Relaxed structures: Zr2PdSb3

In Zr2PdSb3, every Sb atom was replaced by P, As or Bi. Each began in the structure of Zr2PdSb3, and the atoms and the lattice relaxed within its symmetry.

Zr2PdSb3 (P-4m2), relaxed in MS-PBEl (VASP):
{"group": "P-4m2", "cell": {"a": 3.924, "c": 8.645}, "sites": [["Pd", "1a", 0, 0, 0], ["Sb", "1b", 0.5, 0.5, 0], ["Sb", "2g", 0, 0.5, 0.6171], ["Zr", "2g", 0, 0.5, 0.2604]]}

Zr2PdP3 (P-4m2), relaxed in PBEsol (our DFT code):
{"group": "P-4m2", "cell": {"a": 3.562, "c": 7.926}, "sites": [["P", "1b", 0.5, 0.5, 0], ["P", "2g", 0, 0.5, 0.6226], ["Pd", "1a", 0, 0, 0], ["Zr", "2g", 0, 0.5, 0.2796]]}

Zr2PdP3 (P-4m2), relaxed in r2SCAN+SOC (our DFT code):
{"group": "P-4m2", "cell": {"a": 3.6, "c": 8.022}, "sites": [["P", "1b", 0.5, 0.5, 0], ["P", "2g", 0, 0.5, 0.6237], ["Pd", "1a", 0, 0, 0], ["Zr", "2g", 0, 0.5, 0.2814]]}

Zr2PdP3 (P-4m2), relaxed in HSE06 (our DFT code):
{"group": "P-4m2", "cell": {"a": 3.573, "c": 8.022}, "sites": [["P", "1b", 0.5, 0.5, 0], ["P", "2g", 0, 0.5, 0.6206], ["Pd", "1a", 0, 0, 0], ["Zr", "2g", 0, 0.5, 0.2812]]}

Zr2PdAs3 (P-4m2), relaxed in PBEsol (our DFT code):
{"group": "P-4m2", "cell": {"a": 3.69, "c": 8.067}, "sites": [["As", "1b", 0.5, 0.5, 0], ["As", "2g", 0, 0.5, 0.6243], ["Pd", "1a", 0, 0, 0], ["Zr", "2g", 0, 0.5, 0.2732]]}

Zr2PdAs3 (P-4m2), relaxed in r2SCAN+SOC (our DFT code):
{"group": "P-4m2", "cell": {"a": 3.725, "c": 8.164}, "sites": [["As", "1b", 0.5, 0.5, 0], ["As", "2g", 0, 0.5, 0.6251], ["Pd", "1a", 0, 0, 0], ["Zr", "2g", 0, 0.5, 0.2751]]}

Zr2PdAs3 (P-4m2), relaxed in HSE06 (our DFT code):
{"group": "P-4m2", "cell": {"a": 3.704, "c": 8.157}, "sites": [["As", "1b", 0.5, 0.5, 0], ["As", "2g", 0, 0.5, 0.6225], ["Pd", "1a", 0, 0, 0], ["Zr", "2g", 0, 0.5, 0.2744]]}

Zr2PdBi3 (P-4m2), relaxed in optB88-vdW (VASP):
{"group": "P-4m2", "cell": {"a": 4.106, "c": 8.75}, "sites": [["Bi", "1b", 0.5, 0.5, 0], ["Bi", "2g", 0, 0.5, 0.626], ["Pd", "1a", 0, 0, 0], ["Zr", "2g", 0, 0.5, 0.2575]]}

Zr2PdBi3 (P-4m2), relaxed in MS-PBEl (VASP):
{"group": "P-4m2", "cell": {"a": 4.063, "c": 8.714}, "sites": [["Bi", "1b", 0.5, 0.5, 0], ["Bi", "2g", 0, 0.5, 0.6239], ["Pd", "1a", 0, 0, 0], ["Zr", "2g", 0, 0.5, 0.2568]]}

Zr2PdBi3 (P-4m2), relaxed in r2SCAN+SOC (our DFT code):
{"group": "P-4m2", "cell": {"a": 4.088, "c": 8.713}, "sites": [["Bi", "1b", 0.5, 0.5, 0], ["Bi", "2g", 0, 0.5, 0.6268], ["Pd", "1a", 0, 0, 0], ["Zr", "2g", 0, 0.5, 0.2581]]}

Zr2PdBi3 (P-4m2), relaxed in HISS (our DFT code):
{"group": "P-4m2", "cell": {"a": 4.04, "c": 8.761}, "sites": [["Bi", "1b", 0.5, 0.5, 0], ["Bi", "2g", 0, 0.5, 0.6232], ["Pd", "1a", 0, 0, 0], ["Zr", "2g", 0, 0.5, 0.2618]]}

Zr2PdBi3 (P-4m2), relaxed in HSE06 (our DFT code):
{"group": "P-4m2", "cell": {"a": 4.051, "c": 8.75}, "sites": [["Bi", "1b", 0.5, 0.5, 0], ["Bi", "2g", 0, 0.5, 0.6234], ["Pd", "1a", 0, 0, 0], ["Zr", "2g", 0, 0.5, 0.2603]]}

Zr2PdBi3 (P-4m2), held on the lattice of Zr2PdSb3, relaxed in r2SCAN (our DFT code):
{"group": "P-4m2", "cell": {"a": 3.955, "c": 8.648}, "sites": [["Bi", "1b", 0.5, 0.5, 0], ["Bi", "2g", 0, 0.5, 0.6222], ["Pd", "1a", 0, 0, 0], ["Zr", "2g", 0, 0.5, 0.2591]]}

Zr2PdBi3 (P-4m2), held on the lattice of Zr2PdSb3, relaxed in PBEsol (our DFT code):
{"group": "P-4m2", "cell": {"a": 3.912, "c": 8.544}, "sites": [["Bi", "1b", 0.5, 0.5, 0], ["Bi", "2g", 0, 0.5, 0.6205], ["Pd", "1a", 0, 0, 0], ["Zr", "2g", 0, 0.5, 0.2578]]}

Zr2PdBi3 (P-4m2), held on the lattice of Zr2PdSb3, relaxed in r2SCAN+SOC (our DFT code):
{"group": "P-4m2", "cell": {"a": 3.955, "c": 8.646}, "sites": [["Bi", "1b", 0.5, 0.5, 0], ["Bi", "2g", 0, 0.5, 0.623], ["Pd", "1a", 0, 0, 0], ["Zr", "2g", 0, 0.5, 0.2592]]}

Zr2PdBi3 (P-4m2), held on the lattice of Zr2PdSb3, relaxed in HSE06 (our DFT code):
{"group": "P-4m2", "cell": {"a": 3.923, "c": 8.66}, "sites": [["Bi", "1b", 0.5, 0.5, 0], ["Bi", "2g", 0, 0.5, 0.6205], ["Pd", "1a", 0, 0, 0], ["Zr", "2g", 0, 0.5, 0.2609]]}
